Relaxed structures: GeSi9C2

A uniaxial stress strained GeSi9C2 along [100]. Positive strain is tensile. Indices refer to the conventional cell of the ordered crystal (Pm). The atoms and the rest of the lattice relaxed, so that the only stress is the imposed one.

GeSi9C2 (Pm), -1% uniaxial strain along [100], relaxed in PBEsol (VASP):
{"group": "Pm", "cell": {"a": 6.208, "b": 3.568, "c": 8.783, "beta": 90.4}, "sites": [["C", "1a", 0.6787, 0, 0.1078], ["C", "1b", 0.8193, 0.5, 0.3965], ["Ge", "1a", 0.3271, 0, 0.4214], ["Si", "1a", 0.3758, 0, 0.1564], ["Si", "1a", 0.6735, 0, 0.8901], ["Si", "1a", 0.9447, 0, 0.4671], ["Si", "1a", 0.9685, 0, 0.7331], ["Si", "1b", 0.166, 0.5, 0.8098], ["Si", "1b", 0.1662, 0.5, 0.0746], ["Si", "1b", 0.5252, 0.5, 0.7648], ["Si", "1b", 0.5469, 0.5, 0.4996], ["Si", "1b", 0.8082, 0.5, 0.1787]]}

GeSi9C2 (Pm), +1% uniaxial strain along [100], relaxed in PBEsol (VASP):
{"group": "Pm", "cell": {"a": 6.333, "b": 3.534, "c": 8.758, "beta": 90.1}, "sites": [["C", "1a", 0.677, 0, 0.8929], ["C", "1b", 0.8179, 0.5, 0.6031], ["Ge", "1a", 0.3253, 0, 0.5785], ["Si", "1a", 0.3773, 0, 0.844], ["Si", "1a", 0.6751, 0, 0.1116], ["Si", "1a", 0.9447, 0, 0.5326], ["Si", "1a", 0.9705, 0, 0.2659], ["Si", "1b", 0.1654, 0.5, 0.924], ["Si", "1b", 0.1685, 0.5, 0.1894], ["Si", "1b", 0.5229, 0.5, 0.2354], ["Si", "1b", 0.5477, 0.5, 0.5008], ["Si", "1b", 0.8078, 0.5, 0.8217]]}

GeSi9C2 (Pm), +2% uniaxial strain along [100], relaxed in PBEsol (VASP):
{"group": "Pm", "cell": {"a": 6.396, "b": 3.52, "c": 8.743, "beta": 90.3}, "sites": [["C", "1a", 0.6763, 0, 0.8933], ["C", "1b", 0.8174, 0.5, 0.603], ["Ge", "1a", 0.3248, 0, 0.5784], ["Si", "1a", 0.378, 0, 0.8442], ["Si", "1a", 0.6756, 0, 0.1124], ["Si", "1a", 0.9448, 0, 0.5325], ["Si", "1a", 0.9712, 0, 0.2653], ["Si", "1b", 0.1652, 0.5, 0.9233], ["Si", "1b", 0.1694, 0.5, 0.1891], ["Si", "1b", 0.5216, 0.5, 0.2354], ["Si", "1b", 0.5481, 0.5, 0.5011], ["Si", "1b", 0.8076, 0.5, 0.822]]}

GeSi9C2 (Pm), +2% uniaxial strain along [100], other dimensions held, relaxed in PBEsol (VASP):
{"group": "Pm", "cell": {"a": 6.396, "b": 3.551, "c": 8.773, "beta": 90.12}, "sites": [["C", "1a", 0.6759, 0, 0.1063], ["C", "1b", 0.8173, 0.5, 0.3973], ["Ge", "1a", 0.326, 0, 0.421], ["Si", "1a", 0.3776, 0, 0.1555], ["Si", "1a", 0.6752, 0, 0.8871], ["Si", "1a", 0.9454, 0, 0.4679], ["Si", "1a", 0.9715, 0, 0.7353], ["Si", "1b", 0.1654, 0.5, 0.0768], ["Si", "1b", 0.1689, 0.5, 0.8112], ["Si", "1b", 0.5216, 0.5, 0.7646], ["Si", "1b", 0.548, 0.5, 0.4988], ["Si", "1b", 0.8072, 0.5, 0.1783]]}
